Relaxed structures: HfTiSi

Films of HfTiSi were cut with (001), (100) or (101) faces. Each has the bulk's composition, and bare surfaces. Indices refer to the conventional cell of the ordered crystal (P4/nmm). The in-plane lattice was held at the bulk's, and all atoms relaxed.

HfTiSi (P4/nmm), relaxed in r2SCAN+SOC:
{"group": "P4/nmm", "origin": 2, "cell": {"a": 3.758, "c": 7.258}, "sites": [["Hf", "2c", 0.25, 0.25, 0.6416], ["Si", "2c", 0.25, 0.25, 0.2601], ["Ti", "2a", 0.25, 0.75, 0]]}

The (001) surface of HfTiSi (P4/nmm), 14.5 Å film, relaxed in r2SCAN:
12
Lattice="3.7589 0 0 0 3.7589 0 0 0 25.4453" pbc="T T F"
Hf 0 1.879 6.737
Si 1.879 0 7.168
Ti 0 0 9.047
Ti 1.879 1.879 9.047
Si 0 1.879 10.977
Hf 1.879 0 11.71
Hf 0 1.879 13.735
Si 1.879 0 14.468
Ti 0 0 16.398
Ti 1.879 1.879 16.398
Si 0 1.879 18.277
Hf 1.879 0 18.708

The (001) surface of HfTiSi (P4/nmm), 14.5 Å film, relaxed in PBEsol:
12
Lattice="3.7239 0 0 0 3.7239 0 0 0 25.4453" pbc="T T F"
Hf 0 1.862 6.745
Si 1.862 0 7.196
Ti 0 0 9.062
Ti 1.862 1.862 9.062
Si 0 1.862 10.982
Hf 1.862 0 11.723
Hf 0 1.862 13.723
Si 1.862 0 14.463
Ti 0 0 16.383
Ti 1.862 1.862 16.383
Si 0 1.862 18.249
Hf 1.862 0 18.701

The (001) surface of HfTiSi (P4/nmm), 14.5 Å film, relaxed in r2SCAN+SOC:
12
Lattice="3.7578 0 0 0 3.7578 0 0 0 25.4453" pbc="T T F"
Hf 0 1.879 6.739
Si 1.879 0 7.168
Ti 0 0 9.05
Ti 1.879 1.879 9.05
Si 0 1.879 10.98
Hf 1.879 0 11.71
Hf 0 1.879 13.735
Si 1.879 0 14.465
Ti 0 0 16.395
Ti 1.879 1.879 16.395
Si 0 1.879 18.278
Hf 1.879 0 18.706

The (100) surface of HfTiSi (P4/nmm), 11.2 Å film, relaxed in r2SCAN:
18
Lattice="3.7589 0 0 0 7.2636 0 0 0 22.3095" pbc="T T F"
Ti 0 7.248 6.365
Si 1.879 5.419 6.472
Hf 1.879 2.637 6.641
Ti 1.879 0.016 8.309
Si 0 1.855 8.325
Hf 0 4.663 8.338
Hf 1.879 2.595 10.215
Si 1.879 5.378 10.214
Ti 0 7.247 10.237
Ti 1.879 0.016 12.072
Si 0 1.885 12.095
Hf 0 4.669 12.094
Hf 1.879 2.601 13.972
Si 1.879 5.409 13.984
Ti 0 7.248 14
Hf 0 4.627 15.668
Si 0 1.845 15.837
Ti 1.879 0.015 15.944

The (100) surface of HfTiSi (P4/nmm), 11.2 Å film, relaxed in PBEsol:
18
Lattice="3.7239 0 0 0 7.2387 0 0 0 22.3095" pbc="T T F"
Ti 0 0.018 6.42
Si 1.862 5.42 6.519
Hf 1.862 2.646 6.688
Ti 1.862 0.024 8.342
Si 0 1.854 8.364
Hf 0 4.639 8.357
Hf 1.862 2.598 10.229
Si 1.862 5.36 10.22
Ti 0 7.221 10.247
Ti 1.862 0.018 12.062
Si 0 1.879 12.09
Hf 0 4.64 12.081
Si 1.862 5.385 13.945
Hf 1.862 2.6 13.952
Ti 0 7.215 13.968
Hf 0 4.593 15.621
Si 0 1.819 15.791
Ti 1.862 7.221 15.889

The (100) surface of HfTiSi (P4/nmm), 11.2 Å film, relaxed in r2SCAN+SOC:
18
Lattice="3.7578 0 0 0 7.2577 0 0 0 22.3095" pbc="T T F"
Ti 0 7.243 6.365
Si 1.879 5.41 6.474
Hf 1.879 2.633 6.642
Ti 1.879 0.015 8.309
Si 0 1.855 8.327
Hf 0 4.66 8.34
Hf 1.879 2.593 10.215
Si 1.879 5.373 10.214
Ti 0 7.242 10.237
Ti 1.879 0.016 12.072
Si 0 1.885 12.095
Hf 0 4.665 12.094
Hf 1.879 2.598 13.97
Si 1.879 5.402 13.983
Ti 0 7.242 14
Hf 0 4.624 15.667
Si 0 1.847 15.835
Ti 1.879 0.015 15.944

The (101) surface of HfTiSi (P4/nmm), 9.9 Å film, relaxed in r2SCAN:
18
Lattice="8.1785 0 0 0 3.7589 0 0 0 22.2089" pbc="T T F"
Hf 1.546 0 6.801
Ti 6.646 0 6.845
Si 4.06 0 7.662
Si 8.143 1.879 7.751
Ti 5.645 1.879 8.57
Hf 2.468 1.879 9.112
Hf 7.946 0 9.761
Ti 4.759 0 10.255
Si 2.215 0 11.12
Si 6.442 1.879 11.088
Ti 3.898 1.879 11.954
Hf 0.711 1.879 12.447
Hf 6.19 0 13.097
Ti 3.012 0 13.639
Si 0.514 0 14.458
Si 4.597 1.879 14.546
Ti 2.012 1.879 15.364
Hf 7.111 1.879 15.408

The (101) surface of HfTiSi (P4/nmm), 9.9 Å film, relaxed in PBEsol:
18
Lattice="8.1404 0 0 0 3.7239 0 0 0 22.2089" pbc="T T F"
Hf 1.528 0 6.822
Ti 6.611 0 6.888
Si 4.03 0 7.672
Si 8.1 1.862 7.808
Ti 5.612 1.862 8.589
Hf 2.448 1.862 9.117
Hf 7.913 0 9.78
Ti 4.734 0 10.256
Si 2.207 0 11.116
Si 6.41 1.862 11.093
Ti 3.883 1.862 11.953
Hf 0.704 1.862 12.428
Hf 6.169 0 13.092
Ti 3.005 0 13.62
Si 0.517 0 14.401
Si 4.587 1.862 14.537
Ti 2.006 1.862 15.321
Hf 7.089 1.862 15.387

The (101) surface of HfTiSi (P4/nmm), 9.9 Å film, relaxed in r2SCAN+SOC:
18
Lattice="8.1728 0 0 0 3.7578 0 0 0 22.2089" pbc="T T F"
Hf 1.54 0 6.804
Ti 6.639 0 6.845
Si 4.052 0 7.664
Si 8.136 1.879 7.754
Ti 5.641 1.879 8.571
Hf 2.465 1.879 9.113
Hf 7.941 0 9.762
Ti 4.756 0 10.254
Si 2.212 0 11.12
Si 6.439 1.879 11.089
Ti 3.895 1.879 11.955
Hf 0.71 1.879 12.447
Hf 6.187 0 13.096
Ti 3.01 0 13.638
Si 0.515 0 14.455
Si 4.599 1.879 14.545
Ti 2.012 1.879 15.364
Hf 7.111 1.879 15.405
